GaBiS4 (Cmmm)

GaBiS4 was derived from GaBiO4 (Cmmm) by replacing O by S.

Method
The geometry is from r2SCAN (VASP, 520 eV cutoff) under symmetry constraints. Single-point runs followed with the hybrid HSE06 (VASP). Values from the machine-learned potential MACE-MPA-0 and TPSS (VASP) follow a separate relaxation.

Computing times, on virtual CPUs of a shared Intel Xeon server
Method | k-points | One run
r2SCAN (VASP) | 6×6×9 | 4 min on 1 CPU
TPSS (VASP) | 6×6×9 | 2.4 min on 2 CPUs
SCAN+rVV10 (VASP) | 6×6×9 | 3.7 min on 2 CPUs
HSE06 (VASP) | 6×6×8 | 8.3 min on 16 CPUs
MACE-MPA-0 | n/a | under 1 s on 1 CPU
One run is the wall time to compute the 6-atom cell from scratch, at fixed geometry with those k-points, plus any analysis of its bands, orbitals and charges, which differs between methods. HSE06 (VASP) takes its exact exchange from every second k-point along each axis.

A machine-learned potential finds that this structure, once disturbed, distorts and gains at least 248 meV per atom. The formation energy's elemental references include the S8 molecule. HSE06 tends to make a metal's bands too wide and its moments too large, so a GGA is often nearer to measurement. The density of states is a broadened average over interpolated bands, and can be 20% or more from the value at the Fermi level itself.

Properties
Property | r2SCAN | HSE06 | MACE-MPA-0 | TPSS
Formation energy (eV/atom) | −0.063 | n/a | −0.002 | −0.014
Volume per atom (Å³) | 23.04 | n/a | 23.50 | 23.46
Density of states at E_F (states/eV per atom) | 0.60 | 0.27 | n/a | 0.65
Highest phonon at Γ (cm⁻¹) | n/a | n/a | 315 | n/a

It has no band gap in r2SCAN, and the states at the Fermi level are mainly S p. It has none in HSE06 either.

Stability
At 0 K, PBEsol in the program VASP finds a vibration that is very soft or unstable.

Structure
The crystal is orthorhombic (Cmmm). Its primitive cell in JSON:
{"lattice_angstrom": [[4.1809, -4.2428, 0.0], [4.1809, 4.2428, 0.0], [0.0, 0.0, 3.8973]], "species": ["S", "S", "S", "S", "Ga", "Bi"], "fractional": [[0.3229, 0.3229, 0.0], [0.6771, 0.6771, 0.0], [0.7875, 0.2125, 0.5], [0.2125, 0.7875, 0.5], [0.5, 0.5, 0.5], [0.0, 0.0, 0.0]]}